Relaxed structures: CaAl2O4

In CaAl2O4, every Al atom was replaced by Sc, Ga or In. Each began in the structure of CaAl2O4, and the atoms and the lattice relaxed within its symmetry.

CaSc2O4 (P21/m), relaxed in PBEsol:
{"group": "P2_1/m", "cell": {"a": 6.058, "b": 4.075, "c": 7.467, "beta": 102.64}, "sites": [["Ca", "2e", 0.2275, 0.75, 0.4331], ["O", "2e", 0.0304, 0.75, 0.6733], ["O", "2e", 0.1458, 0.75, 0.0819], ["O", "2e", 0.3568, 0.25, 0.9295], ["O", "2e", 0.455, 0.25, 0.326], ["Sc", "2e", 0.161, 0.25, 0.1231], ["Sc", "2e", 0.3411, 0.75, 0.8627]]}

CaGa2O4 (P21/m), relaxed in PBEsol:
{"group": "P2_1/m", "cell": {"a": 5.735, "b": 3.946, "c": 7.137, "beta": 101.46}, "sites": [["Ca", "2e", 0.2315, 0.75, 0.4257], ["Ga", "2e", 0.1564, 0.25, 0.1166], ["Ga", "2e", 0.3456, 0.75, 0.8638], ["O", "2e", 0.039, 0.75, 0.6842], ["O", "2e", 0.1448, 0.75, 0.0786], ["O", "2e", 0.3591, 0.25, 0.9264], ["O", "2e", 0.4434, 0.25, 0.3214]]}

CaIn2O4 (P21/m), relaxed in r2SCAN+D3(BJ):
{"group": "P2_1/m", "cell": {"a": 6.243, "b": 4.276, "c": 7.357, "beta": 96.55}, "sites": [["Ca", "2e", 0.2631, 0.75, 0.4309], ["In", "2e", 0.1388, 0.25, 0.1273], ["In", "2e", 0.3594, 0.75, 0.8602], ["O", "2e", 0.0761, 0.75, 0.6732], ["O", "2e", 0.1427, 0.75, 0.0901], ["O", "2e", 0.3663, 0.25, 0.9284], ["O", "2e", 0.4146, 0.25, 0.3445]]}

CaGa2O4 (P21/m), held on the lattice of CaAl2O4, relaxed in r2SCAN:
{"group": "P2_1/m", "cell": {"a": 5.559, "b": 3.762, "c": 7.052, "beta": 101.4}, "sites": [["Ca", "2e", 0.2302, 0.75, 0.4266], ["Ga", "2e", 0.1586, 0.25, 0.1188], ["Ga", "2e", 0.3434, 0.75, 0.8584], ["O", "2e", 0.0357, 0.75, 0.6802], ["O", "2e", 0.1458, 0.75, 0.0796], ["O", "2e", 0.358, 0.25, 0.9213], ["O", "2e", 0.4451, 0.25, 0.3241]]}

CaGa2O4 (P21/m), held on the lattice of CaAl2O4, relaxed in PBEsol:
{"group": "P2_1/m", "cell": {"a": 5.559, "b": 3.77, "c": 7.033, "beta": 101.4}, "sites": [["Ca", "2e", 0.2301, 0.75, 0.4263], ["Ga", "2e", 0.1589, 0.25, 0.1194], ["Ga", "2e", 0.3432, 0.75, 0.8572], ["O", "2e", 0.0346, 0.75, 0.6779], ["O", "2e", 0.1462, 0.75, 0.08], ["O", "2e", 0.3583, 0.25, 0.9208], ["O", "2e", 0.445, 0.25, 0.3267]]}
